Relaxed structures: CdAs2

One point defect at a time was put into CdAs2: Cd-on-As antisite; H interstitial. The perfect cell has 24 atoms. Its lattice was held, and the atoms relaxed.

A neutral Cd-on-As antisite in CdAs2 (I4122), 24-atom cell, relaxed in r2SCAN (VASP):
24
Lattice="-8.0581 0 4.7139 -8.0581 0 -4.7139 0 -8.0581 -4.7139" pbc="T T T"
As -6.06 -7.577 -7.665
As -7.554 -6.044 -6.482
Cd -3.927 -7.782 -5.961
As -10.022 -3.838 -5.447
As -6.06 -4.51 -5.298
Cd -8.072 -8.056 -4.727
Cd -0.047 -8.037 -4.706
As -12.619 -6.085 -4.18
As -4.56 -6.002 -4.069
Cd -8.105 -4.051 -3.543
As -6.072 -7.568 -2.958
As -10.022 -0.191 -2.802
Cd -11.985 -4.305 -2.288
Cd -4.111 -3.952 -2.335
As -7.582 -6.044 -1.768
As -8.589 -1.95 -1.824
Cd -12.169 -0.077 -1.201
As -6.072 -4.519 -0.578
As -10.068 -3.472 -0.597
As -11.619 -2.015 0.589
Cd -3.291 -2.015 0.589
Cd -8.072 -4.031 1.191
As -10.068 -0.557 1.776
As -8.589 -2.079 3.003

A neutral Cd-on-As antisite in CdAs2 (I4122), 24-atom cell, relaxed in PBEsol (VASP):
24
Lattice="-7.9645 0 4.6756 -7.9645 0 -4.6756 0 -7.9645 -4.6756" pbc="T T T"
As -5.988 -7.548 -7.576
As -7.493 -5.973 -6.429
Cd -3.843 -7.663 -5.879
As -9.906 -3.857 -5.408
As -5.988 -4.398 -5.282
Cd -7.998 -7.952 -4.686
As -12.448 -6.06 -4.156
As -4.483 -5.886 -4.026
Cd -7.991 -3.983 -3.514
As -6.011 -7.479 -2.959
As -9.906 -0.125 -2.774
Cd -11.808 -4.284 -2.303
Cd -4.107 -3.857 -2.282
As -7.537 -5.973 -1.753
As -8.471 -1.915 -1.812
Cd -12.071 -0.125 -1.225
As -9.954 -3.453 -0.588
As -6.011 -4.468 -0.548
Cd -0.026 0 0.008
As -11.525 -1.991 0.584
Cd -3.196 -1.991 0.584
Cd -7.998 -3.994 1.179
As -9.954 -0.529 1.756
As -8.471 -2.067 2.981

A neutral H interstitial in CdAs2 (I4122), 24-atom cell, relaxed in r2SCAN (VASP):
25
Lattice="-8.0581 0 4.7139 -8.0581 0 -4.7139 0 -8.0581 -4.7139" pbc="T T T"
As -6.017 -7.634 -7.7
As -7.524 -6.088 -6.567
As -10.119 -3.557 -5.377
As -6.036 -4.567 -5.349
Cd -8.002 -0.113 -4.744
Cd -8.099 -7.86 -4.623
As -12.583 -6.093 -4.164
As -4.522 -6.088 -4.183
Cd -8.295 -4.565 -3.743
As -5.996 -7.613 -2.967
As -10.102 -0.498 -3.047
H -7.871 -2.691 -2.637
Cd -12.113 -4.079 -2.407
Cd -4.043 -4.092 -2.432
As -7.512 -6.127 -1.741
As -8.702 -1.868 -1.609
Cd -12.05 -0.028 -1.201
Cd -4.018 -0.04 -1.214
As -10.069 -3.633 -0.651
As -6.022 -4.558 -0.629
As -11.568 -2.085 0.523
As -3.548 -2.06 0.564
Cd -8.033 -4.061 1.126
As -10.068 -0.58 1.755
As -8.54 -2.086 2.916

A neutral H interstitial in CdAs2 (I4122), 24-atom cell, relaxed in PBEsol (VASP):
25
Lattice="-7.9645 0 4.6756 -7.9645 0 -4.6756 0 -7.9645 -4.6756" pbc="T T T"
As -5.945 -7.568 -7.635
As -7.466 -6.01 -6.517
As -5.982 -4.473 -5.291
As -10.007 -3.535 -5.338
Cd -7.909 -0.116 -4.699
Cd -8.014 -7.756 -4.588
As -4.451 -6.015 -4.153
As -12.401 -6.021 -4.125
Cd -8.228 -4.52 -3.69
As -9.988 -0.463 -3.03
As -5.926 -7.557 -2.943
H -7.725 -2.672 -2.641
Cd -11.989 -4.026 -2.38
Cd -3.993 -4.049 -2.417
As -7.441 -6.058 -1.713
As -8.579 -1.848 -1.594
Cd -11.904 -0.027 -1.19
Cd -3.969 -0.039 -1.204
As -9.951 -3.637 -0.655
As -5.939 -4.473 -0.619
As -11.459 -2.07 0.511
As -3.545 -2.035 0.559
Cd -7.94 -4.008 1.109
As -9.954 -0.553 1.738
As -8.408 -2.061 2.893
